Relaxed structures: PbSrHfTiO6

In PbSrHfTiO6, one Hf atom in 4 was replaced by Ni or Zr. All runs used one cell of 40 atoms, in which the atoms and the lattice relaxed.

Ni substituting for Hf in PbSrHfTiO6 (Pmm2), 1 in 4, relaxed in PBEsol:
{"group": "Imm2", "cell": {"a": 11.193, "b": 11.278, "c": 8.012}, "sites": [["Hf", "2a", 0, 0, 0.2503], ["Hf", "2b", 0, 0.5, 0.2458], ["Hf", "2b", 0, 0.5, 0.7452], ["Ni", "2a", 0, 0, 0.7481], ["O", "2a", 0, 0, 0.5082], ["O", "2a", 0, 0, 0.985], ["O", "2b", 0, 0.5, 0.4937], ["O", "2b", 0, 0.5, 0.9933], ["O", "8e", 0.1213, 0.1168, 0.7478], ["O", "8e", 0.1218, 0.3612, 0.7425], ["O", "8e", 0.1246, 0.1324, 0.2406], ["O", "8e", 0.1327, 0.3729, 0.2347], ["O", "8e", 0.2465, 0.2508, 0.4905], ["Pb", "4c", 0.2366, 0, 0.9732], ["Pb", "4c", 0.2424, 0, 0.5362], ["Sr", "4d", 0, 0.2435, 0.5194], ["Sr", "4d", 0, 0.2486, 0.9922], ["Ti", "8e", 0.2476, 0.2429, 0.2608]]}

Zr substituting for Hf in PbSrHfTiO6 (Pmm2), 1 in 4, relaxed in PBEsol:
{"group": "Imm2", "cell": {"a": 11.233, "b": 11.281, "c": 8.329}, "sites": [["Hf", "2a", 0, 0, 0.254], ["Hf", "2b", 0, 0.5, 0.2542], ["Hf", "2b", 0, 0.5, 0.7542], ["O", "2a", 0, 0, 0.4934], ["O", "2a", 0, 0, 0.9949], ["O", "2b", 0, 0.5, 0.4943], ["O", "2b", 0, 0.5, 0.9943], ["O", "8e", 0.1273, 0.3697, 0.2291], ["O", "8e", 0.1274, 0.1302, 0.2286], ["O", "8e", 0.1275, 0.3699, 0.7287], ["O", "8e", 0.1279, 0.1309, 0.7278], ["O", "8e", 0.2497, 0.25, 0.9798], ["Pb", "4c", 0.2495, 0.5, 0.5408], ["Pb", "4c", 0.2499, 0, 0.5406], ["Sr", "4d", 0, 0.2501, 0.5201], ["Sr", "4d", 0, 0.2504, 0.0206], ["Ti", "8e", 0.2498, 0.2498, 0.2664], ["Zr", "2a", 0, 0, 0.7545]]}
